RbGdCdSe3 (Cmcm)

The starting structure is that of CsPrCdSe3 (Cmcm), with Pr replaced by Gd, and Cs replaced by Rb.

Method
VASP relaxed the atoms and the lattice in PBE+U, with PBE PAW potentials (Se, Rb_sv, Cd, Gd), a 520 eV cutoff, Gaussian smearing of 0.05 eV, U = 6 eV on Gd f and 3×3×2 k-points along the computed cell's own vectors. The spins are collinear and spin–orbit coupling is left out, so no moment has an orbital part. An atom's moment is the part within a sphere round it, so the atoms' moments needn't add up to the cell's. In a test, a search of spin orders like the one below ended with antiparallel spins for three in four known antiferromagnets, and with parallel ones for seven in eight ferromagnets.

Computing times, on virtual CPUs of a shared Intel Xeon server
Method | k-points | Work | Runs | Total CPU time
PBE+U (VASP) | 3×3×2 | 1 cell of 24 atoms, relaxed | 7 | 19 h
A total includes any relaxation, mostly from another method's geometry, and further runs for band edges, spin states, other properties or references, whose cells and meshes can differ.

The PBE+U formation energy is against the pure elements, each relaxed by the same method. It includes the fitted corrections of Wang et al. (2021) that the Materials Project uses: −0.472 eV for each Se. In a test on known compounds, such values lay typically 0.05 eV per atom from measured enthalpies, and over 0.18 in one case of ten. It doesn't show whether the crystal is stable against other compounds.

Structure
The crystal is orthorhombic (Cmcm). Its 24-atom cell in extended XYZ format, in Å:
24
Lattice="2.162 -7.8463 0 8.6478 0 0 0 0 11.2885" pbc="T T T"
Se 2.162 -1.922 0.567
Se 4.324 -5.924 10.721
Se 4.324 -5.924 6.211
Se 2.162 -6.797 2.822
Se 4.324 -1.049 8.466
Se 2.162 -1.922 5.077
Se 6.486 -1.922 0.567
Se 8.648 -5.924 10.721
Se 8.648 -5.924 6.211
Se 6.486 -6.797 2.822
Se 8.648 -1.049 8.466
Se 6.486 -1.922 5.077
Rb 2.162 -3.872 8.466
Rb 4.324 -3.974 2.822
Rb 6.486 -3.872 8.466
Rb 8.648 -3.974 2.822
Cd 2.162 -0.581 2.822
Cd 4.324 -7.265 8.466
Cd 6.486 -0.581 2.822
Cd 8.648 -7.265 8.466
Gd 0 0 0
Gd 0 0 5.644
Gd 4.324 0 0
Gd 4.324 0 5.644

Spin moments in μB, in the same order of atoms:
PBE+U: 0.00 0.00 0.00 0.00 0.00 0.00 0.00 0.00 0.00 0.00 0.00 0.00 0.00 0.00 0.00 0.00 0.00 0.00 0.00 0.00 6.87 −6.87 −6.87 6.87

Results
Property | Method and value
Net spin moment of the 24-atom cell | PBE+U gives 0.00 μB
Formation energy | PBE+U gives −1.577 eV/atom
Volume | PBE+U gives 31.91 Å³ per atom

In PBE+U the state given has antiparallel spins that cancel, and a gap at the computed k-points. Its spins started with sizes of 7 μB on Gd. The cell was doubled to hold this order. The crystal was first relaxed from a start with parallel spins, and two other patterns of signs were then tried at that geometry. The lower lay 1 meV per atom of Gd below the first state, so it was relaxed in its turn and is the one given. The first had parallel spins, with a net moment of 28.00 μB for this cell. So small a difference leaves the true order open. The relaxation kept the symmetry of the atoms and their starting spins. Any distortions of under 0.02 Å were then averaged out.